Relaxed structures: K4OBr2

A uniaxial stress strained K4OBr2 along [110]. Positive strain is tensile. The atoms and the rest of the lattice relaxed, so that the only stress is the imposed one.

K4OBr2 (I4/mmm), relaxed in vdW-DF-cx (SIESTA):
{"group": "I4/mmm", "cell": {"a": 5.147, "c": 16.606}, "sites": [["Br", "4e", 0, 0, 0.3557], ["K", "4c", 0, 0.5, 0], ["K", "4e", 0, 0, 0.1541], ["O", "2a", 0, 0, 0]]}

K4OBr2 (I4/mmm), +1% uniaxial strain along [110], relaxed in r2SCAN (VASP):
{"group": "Fmmm", "cell": {"a": 7.246, "b": 7.351, "c": 16.503}, "sites": [["Br", "8i", 0, 0, 0.3562], ["K", "8e", 0.25, 0.25, 0], ["K", "8i", 0, 0, 0.1548], ["O", "4a", 0, 0, 0]]}

K4OBr2 (I4/mmm), +1% uniaxial strain along [110], relaxed in PBEsol (VASP):
{"group": "Fmmm", "cell": {"a": 7.221, "b": 7.325, "c": 16.366}, "sites": [["Br", "8i", 0, 0, 0.3564], ["K", "8e", 0.25, 0.25, 0], ["K", "8i", 0, 0, 0.1548], ["O", "4a", 0, 0, 0]]}

K4OBr2 (I4/mmm), +1% uniaxial strain along [110], relaxed in vdW-DF-cx (SIESTA):
{"group": "Fmmm", "cell": {"a": 7.251, "b": 7.352, "c": 16.585}, "sites": [["Br", "8i", 0, 0, 0.3559], ["K", "8e", 0.25, 0.25, 0], ["K", "8i", 0, 0, 0.1541], ["O", "4a", 0, 0, 0]]}

K4OBr2 (I4/mmm), +2% uniaxial strain along [110], relaxed in r2SCAN (VASP):
{"group": "Fmmm", "cell": {"a": 7.215, "b": 7.424, "c": 16.483}, "sites": [["Br", "8i", 0, 0, 0.3564], ["K", "8e", 0.25, 0.25, 0], ["K", "8i", 0, 0, 0.1548], ["O", "4a", 0, 0, 0]]}

K4OBr2 (I4/mmm), +2% uniaxial strain along [110], relaxed in PBEsol (VASP):
{"group": "Fmmm", "cell": {"a": 7.19, "b": 7.398, "c": 16.345}, "sites": [["Br", "8i", 0, 0, 0.3567], ["K", "8e", 0.25, 0.25, 0], ["K", "8i", 0, 0, 0.1549], ["O", "4a", 0, 0, 0]]}

K4OBr2 (I4/mmm), +2% uniaxial strain along [110], relaxed in vdW-DF-cx (SIESTA):
{"group": "Fmmm", "cell": {"a": 7.224, "b": 7.425, "c": 16.563}, "sites": [["Br", "8i", 0, 0, 0.3561], ["K", "8e", 0.25, 0.25, 0], ["K", "8i", 0, 0, 0.1541], ["O", "4a", 0, 0, 0]]}

K4OBr2 (I4/mmm), +3% uniaxial strain along [110], relaxed in r2SCAN (VASP):
{"group": "Fmmm", "cell": {"a": 7.186, "b": 7.496, "c": 16.463}, "sites": [["Br", "8i", 0, 0, 0.3566], ["K", "8e", 0.25, 0.25, 0], ["K", "8i", 0, 0, 0.1548], ["O", "4a", 0, 0, 0]]}

K4OBr2 (I4/mmm), +3% uniaxial strain along [110], relaxed in PBEsol (VASP):
{"group": "Fmmm", "cell": {"a": 7.162, "b": 7.471, "c": 16.324}, "sites": [["Br", "8i", 0, 0, 0.3569], ["K", "8e", 0.25, 0.25, 0], ["K", "8i", 0, 0, 0.1549], ["O", "4a", 0, 0, 0]]}

K4OBr2 (I4/mmm), +3% uniaxial strain along [110], relaxed in vdW-DF-cx (SIESTA):
{"group": "Fmmm", "cell": {"a": 7.2, "b": 7.498, "c": 16.542}, "sites": [["Br", "8i", 0, 0, 0.3563], ["K", "8e", 0.25, 0.25, 0], ["K", "8i", 0, 0, 0.1541], ["O", "4a", 0, 0, 0]]}

K4OBr2 (I4/mmm), +3% uniaxial strain along [110], other dimensions held, relaxed in r2SCAN (VASP):
{"group": "Fmmm", "cell": {"a": 7.278, "b": 7.496, "c": 16.525}, "sites": [["Br", "8i", 0, 0, 0.3568], ["K", "8e", 0.25, 0.25, 0], ["K", "8i", 0, 0, 0.1544], ["O", "4a", 0, 0, 0]]}

K4OBr2 (I4/mmm), +3% uniaxial strain along [110], other dimensions held, relaxed in PBEsol (VASP):
{"group": "Fmmm", "cell": {"a": 7.253, "b": 7.471, "c": 16.388}, "sites": [["Br", "8i", 0, 0, 0.3571], ["K", "8e", 0.25, 0.25, 0], ["K", "8i", 0, 0, 0.1545], ["O", "4a", 0, 0, 0]]}

K4OBr2 (I4/mmm), +3% uniaxial strain along [110], other dimensions held, relaxed in vdW-DF-cx (SIESTA):
{"group": "Fmmm", "cell": {"a": 7.28, "b": 7.498, "c": 16.605}, "sites": [["Br", "8i", 0, 0, 0.3564], ["K", "8e", 0.25, 0.25, 0], ["K", "8i", 0, 0, 0.1538], ["O", "4a", 0, 0, 0]]}
